Ga8P2As3Sb3 (P3m1)

The starting structure is that of GaAs (P6_3mc), with 3/8 of the As replaced by Sb and 1/4 of the As replaced by P in one ordered arrangement.

Method
The geometry is from PBE (VASP, 450 eV cutoff) under symmetry constraints. Single-point runs followed with the hybrid B3LYP (VASP). Values from the machine-learned potential MACE-MPA-0 follow a separate relaxation.

Computing times, on virtual CPUs of a shared server
Method | k-points | One run
PBE (VASP) | 8×8×1 | not given
r2SCAN (GPAW) | 8×8×1 | 25 min on 4 CPUs
B3LYP (VASP) | 4×4×1 | not given
MACE-MPA-0 | n/a | under 1 s on 1 CPU
One run is the wall time to compute the 16-atom cell from scratch, at fixed geometry with those k-points, plus any analysis of its bands, orbitals and charges, which differs between methods.

The formation energy's elemental references include orthorhombic P.

Structure
Trigonal, P3m1 (No. 156), with a = 4.137 Å, c = 27.297 Å
P 1b (1/3, 2/3, 0.0893), 1c (2/3, 1/3, 0.9745)
Ga 1b (1/3, 2/3, 0.2366), 1c (2/3, 1/3, 0.1152), 1b (1/3, 2/3, 0.5088), 1c (2/3, 1/3, 0.3731), 1b (1/3, 2/3, 0.7503), 1c (2/3, 1/3, 0.6292), 1b (1/3, 2/3, 0.0010), 1c (2/3, 1/3, 0.8870)
As 1c (2/3, 1/3, 0.2072), 1b (1/3, 2/3, 0.5998), 1c (2/3, 1/3, 0.7210)
Sb 1b (1/3, 2/3, 0.3353), 1c (2/3, 1/3, 0.4707), 1b (1/3, 2/3, 0.8488)

Properties
Band gap (eV): PBE gives 0.00, B3LYP gives 0.38
Formation energy (eV/atom): PBE gives −0.233, MACE-MPA-0 gives −0.251
Volume per atom (Å³): PBE gives 25.28, MACE-MPA-0 gives 25.26
Bulk modulus (GPa): MACE-MPA-0 gives 57

It has no band gap in PBE.

Stability
At 0 K, MACE-MPA-0 finds no imaginary vibration in a supercell of 64 atoms.